Relaxed structures: NiAl2O4

In NiAl2O4, one Al atom in 8 was replaced by Be or Ta. All runs used one cell of 28 atoms, in which the atoms and the lattice relaxed.

NiAl2O4 (I41/amd), spin-polarized, relaxed in PBEsol (our DFT code):
{"group": "I4_1/amd", "origin": 2, "cell": {"a": 5.706, "c": 8.067}, "sites": [["Al", "8c", 0, 0, 0], ["Ni", "4b", 0, 0.25, 0.375], ["O", "16h", 0, 0.0275, 0.7637]]}

NiAl2O4 (started in I41/amd), spin-polarized, relaxed in r2SCAN (VASP):
{"group": "Fd-3m", "origin": 2, "cell": {"a": 8.062}, "sites": [["Al", "16c", 0, 0, 0], ["Ni", "8b", 0.125, 0.125, 0.625], ["O", "32e", 0.0141, 0.0141, 0.2359]]}

Be substituting for Al in NiAl2O4 (I41/amd), 1 in 8, spin-polarized, relaxed in PBEsol (our DFT code):
{"group": "P2/m", "cell": {"a": 5.651, "b": 5.69, "c": 7.997, "beta": 90.69}, "sites": [["Al", "1d", 0.5, 0, 0], ["Al", "1f", 0, 0.5, 0.5], ["Al", "1h", 0.5, 0.5, 0.5], ["Al", "4o", 0.2436, 0.248, 0.2452], ["Be", "1a", 0, 0, 0], ["Ni", "2m", 0.2445, 0, 0.6272], ["Ni", "2n", 0.2553, 0.5, 0.8816], ["O", "2m", 0.0241, 0, 0.2332], ["O", "2m", 0.4726, 0, 0.2387], ["O", "2n", 0.0212, 0.5, 0.2618], ["O", "2n", 0.4709, 0.5, 0.262], ["O", "4o", 0.2478, 0.2211, 0.0113], ["O", "4o", 0.2493, 0.2761, 0.486]]}

Be substituting for Al in NiAl2O4 (I41/amd), 1 in 8, spin-polarized, relaxed in r2SCAN (VASP):
{"group": "P2/m", "cell": {"a": 5.694, "b": 5.719, "c": 7.876, "beta": 90.51}, "sites": [["Al", "1d", 0.5, 0, 0], ["Al", "1f", 0, 0.5, 0.5], ["Al", "1h", 0.5, 0.5, 0.5], ["Al", "4o", 0.2439, 0.2479, 0.2455], ["Be", "1a", 0, 0, 0], ["Ni", "2m", 0.2462, 0, 0.6277], ["Ni", "2n", 0.2542, 0.5, 0.8805], ["O", "2m", 0.0282, 0, 0.237], ["O", "2m", 0.469, 0, 0.2412], ["O", "2n", 0.0259, 0.5, 0.2596], ["O", "2n", 0.4677, 0.5, 0.2599], ["O", "4o", 0.2492, 0.2797, 0.4889], ["O", "4o", 0.2497, 0.2191, 0.0092]]}

Ta substituting for Al in NiAl2O4 (I41/amd), 1 in 8, spin-polarized, relaxed in PBEsol (our DFT code):
{"group": "P2/m", "cell": {"a": 5.84, "b": 5.66, "c": 8.191, "beta": 93.02}, "sites": [["Al", "1b", 0, 0.5, 0], ["Al", "1e", 0.5, 0.5, 0], ["Al", "1g", 0.5, 0, 0.5], ["Al", "4o", 0.267, 0.255, 0.2417], ["Ni", "2m", 0.2649, 0, 0.8712], ["Ni", "2n", 0.2036, 0.5, 0.6264], ["O", "2m", 0.0354, 0, 0.2558], ["O", "2m", 0.4702, 0, 0.2698], ["O", "2n", 0.0463, 0.5, 0.2303], ["O", "2n", 0.4867, 0.5, 0.2343], ["O", "4o", 0.2505, 0.2763, 0.0123], ["O", "4o", 0.2633, 0.2298, 0.4818], ["Ta", "1c", 0, 0, 0.5]]}

Ta substituting for Al in NiAl2O4 (I41/amd), 1 in 8, spin-polarized, relaxed in r2SCAN (VASP):
{"group": "P2/m", "cell": {"a": 5.836, "b": 5.677, "c": 8.22, "beta": 93.37}, "sites": [["Al", "1b", 0, 0.5, 0], ["Al", "1e", 0.5, 0.5, 0], ["Al", "1g", 0.5, 0, 0.5], ["Al", "4o", 0.2692, 0.256, 0.2418], ["Ni", "2m", 0.2623, 0, 0.8728], ["Ni", "2n", 0.1927, 0.5, 0.6166], ["O", "2m", 0.0345, 0, 0.2556], ["O", "2m", 0.4694, 0, 0.2703], ["O", "2n", 0.0474, 0.5, 0.2287], ["O", "2n", 0.4885, 0.5, 0.2329], ["O", "4o", 0.2502, 0.2765, 0.0136], ["O", "4o", 0.2657, 0.2293, 0.4797], ["Ta", "1c", 0, 0, 0.5]]}
